Relaxed structures: Au2In3Sb

In Au2In3Sb, one In atom in 12 (site 1 of 3) was replaced by Zn or Cd. All runs used one cell of 24 atoms, in which the atoms and the lattice relaxed.

Zn substituting for In (site 1 of 3) in Au2In3Sb (R3m), 1 in 12, relaxed in PBEsol (VASP):
{"group": "R3m", "cell": {"a": 9.223, "c": 23.043}, "sites": [["Au", "3a", 0, 0, 0.5027], ["Au", "3a", 0, 0, 0.9989], ["Au", "9b", 0.0009, 0.5004, 0.5003], ["Au", "9b", 0.0105, 0.5052, 0.0014], ["In", "3a", 0, 0, 0.6267], ["In", "3a", 0, 0, 0.8775], ["In", "9b", 0.0004, 0.5002, 0.8794], ["In", "9b", 0.0011, 0.5006, 0.3728], ["In", "9b", 0.1681, 0.3362, 0.9578], ["Sb", "3a", 0, 0, 0.1229], ["Sb", "9b", 0.0083, 0.5041, 0.1226], ["Zn", "3a", 0, 0, 0.3687]]}

Cd substituting for In (site 1 of 3) in Au2In3Sb (R3m), 1 in 12, relaxed in PBEsol (VASP) (doubtful):
{"group": "R3m", "cell": {"a": 9.27, "c": 23.049}, "sites": [["Au", "3a", 0, 0, 0.0024], ["Au", "3a", 0, 0, 0.4992], ["Au", "9b", 0.0007, 0.5003, 0.001], ["Au", "9b", 0.1671, 0.3342, 0.833], ["Cd", "3a", 0, 0, 0.8733], ["In", "3a", 0, 0, 0.1248], ["In", "3a", 0, 0, 0.3782], ["In", "9b", 0.0001, 0.5001, 0.3782], ["In", "9b", 0.1669, 0.3339, 0.2062], ["In", "9b", 0.1685, 0.3371, 0.4584], ["Sb", "3a", 0, 0, 0.6234], ["Sb", "9b", 0.0036, 0.5018, 0.6227]]}
